Crystal record: Lu2H2ClI3 (P3m1)

This crystal was derived from Y2H2ClI3 (P3m1) by replacing Y by Lu.

Structure relaxed by HSE06+D3 in the program VASP. Relaxed separately: r2SCAN+D3(BJ) (our DFT code) and the machine-learned potential MACE-MPA-0+D3(BJ).

Computing times, on virtual CPUs of a shared AMD EPYC server
Method | k-points | One run
HSE06+D3 (VASP) | 4×4×1 | not given
r2SCAN+D3(BJ) (our DFT code) | 8×8×2 | 45 s on 1 CPU
r2SCAN+rVV10 (VASP) | 8×8×2 | not given
MGGAC (VASP) | 8×8×2 | not given
Hartree-Fock (VASP) | 4×4×1 | not given
HSE06+BSE (VASP) | 9×9×2 | not given
MACE-MPA-0+D3(BJ) | n/a | under 1 s on 1 CPU
One run is the wall time to compute the 8-atom cell from scratch, at fixed geometry with those k-points, plus any analysis of its bands, orbitals and charges, which differs between methods. Semilocal runs correct the energies, forces and stresses of HSE06+D3 (VASP) for a coarse k-mesh, and a single run's time leaves them out. The time of a method with +BSE in its name includes its semilocal bands and screening, but not the run whose gap it borrows.

Spin-orbit coupling is left out of the properties listed below, though the crystal holds I. The formation energy's elemental references include the I2 molecule. HSE06+D3 (VASP): In tests on layered crystals, this functional mostly had a layer's own lattice within 1%, but put the layers 2 to 3% too far apart. The HSE06+D3 k-mesh is coarse, which can put its gap about 0.05 eV off.

The crystal is trigonal (P3m1). Its primitive cell in JSON:
{"lattice_angstrom": [[3.8534, 0.0, 0.0], [-1.9267, 3.3371, 0.0], [0.0, 0.0, 15.1594]], "species": ["H", "H", "Cl", "Lu", "Lu", "I", "I", "I"], "fractional": [[0.3333, 0.6667, 0.4833], [0.6667, 0.3333, 0.0048], [0.6667, 0.3333, 0.3715], [0.0, 0.0, 0.005], [0.0, 0.0, 0.4803], [0.3333, 0.6667, 0.1433], [0.3333, 0.6667, 0.8665], [0.6667, 0.3333, 0.6198]]}

Method | Band gap (eV) | Formation energy (eV/atom) | Volume per atom (Å³) | Bulk modulus (GPa)
HSE06+D3 | 4.05 | n/a | 24.37 | n/a
r2SCAN+D3(BJ) | 3.48 | −1.595 | 23.64 | n/a
MACE-MPA-0+D3(BJ) | n/a | −1.626 | 23.10 | 29

Hartree-Fock typically makes a semiconductor's gap 5.9 eV too wide. Hartree-Fock in the program VASP disagrees on the band gap, giving 10.18 eV. Excitons were added by the Bethe-Salpeter equation (HSE06+BSE, in VASP), on PBEsol bands moved rigidly to the gap of HSE06+D3. The equation's k-mesh and limited bands can put its refractive index 5% off, or 10% near the absorption edge. HSE06's gap is often 1 to 3 eV too narrow in a wide-gap crystal, and about 1 eV in a thin film, which puts the excitons too low by as much, and an index up to 15% too high. In HSE06+BSE, the mean refractive index at 589 nm is 2.49.

At 0 K, rVV10 in our DFT code finds no imaginary vibration at the zone centre.